Relaxed structures: AuMnSb

In AuMnSb, every Au atom was replaced by Ni, Cu or Pd. Each began in the structure of AuMnSb, and the atoms and the lattice relaxed within its symmetry.

PdMnSb (I-4m2), spin-polarized, not the ground state, relaxed in PBE (VASP):
{"group": "I-4m2", "cell": {"a": 4.439, "c": 6.155}, "sites": [["Mn", "2a", 0, 0, 0], ["Pd", "2c", 0, 0.5, 0.25], ["Sb", "2b", 0, 0, 0.5]]}

NiMnSb (I-4m2), held on the lattice of AuMnSb, spin-polarized, relaxed in PBE (VASP):
{"group": "I-4m2", "cell": {"a": 4.583, "c": 6.347}, "sites": [["Mn", "2a", 0, 0, 0], ["Ni", "2c", 0, 0.5, 0.25], ["Sb", "2b", 0, 0, 0.5]]}
